Orthorhombic Sr2Ti2O3Te3 from first principles

This crystal was derived from Sr2Ti2O3S3 (Cmmm; itself made from SrTiO3 by substitution) by replacing S by Te.

Structure relaxed by PBE in the program VASP. Also run on that structure: r2SCAN (VASP). Relaxed separately: the machine-learned potential MACE-MPA-0.

Computing times, on virtual CPUs of a shared server
Method | k-points | One run
PBE (VASP) | 5×5×6 | 2.7 min on 2 CPUs
r2SCAN (VASP) | 5×5×6 | 5.9 min on 2 CPUs
MACE-MPA-0 | n/a | under 1 s on 1 CPU
One run is the wall time to compute the 10-atom cell from scratch, at fixed geometry with those k-points, plus any analysis of its bands, orbitals and charges, which differs between methods.

A machine-learned potential finds that this structure, once disturbed, distorts and gains at least 204 meV per atom. The density of states is a broadened average over interpolated bands, and can be 20% or more from the value at the Fermi level itself.

Property | PBE | MACE-MPA-0 | r2SCAN
Formation energy (eV/atom) | −1.782 | −1.894 | n/a
Volume per atom (Å³) | 21.66 | 21.77 | n/a
Density of states at E_F (states/eV per atom) | 0.26 | n/a | 0.17

It has no band gap in PBE, and the states at the Fermi level are mainly Ti d and Te p.

At 0 K, MACE-MPA-0 finds it unstable, with imaginary vibration at the zone centre (down to 274i cm⁻¹).

Orthorhombic, Cmmm (No. 65), with a = 7.532 Å, b = 10.201 Å, c = 5.639 Å
O 4f (1/4, 1/4, 1/2), 2c (0, 1/2, 1/2)
Te 2d (0, 0, 1/2), 4i (0, 0.2684, 0)
Ti 4j (0, 0.3058, 1/2)
Sr 4g (0.230, 0, 0)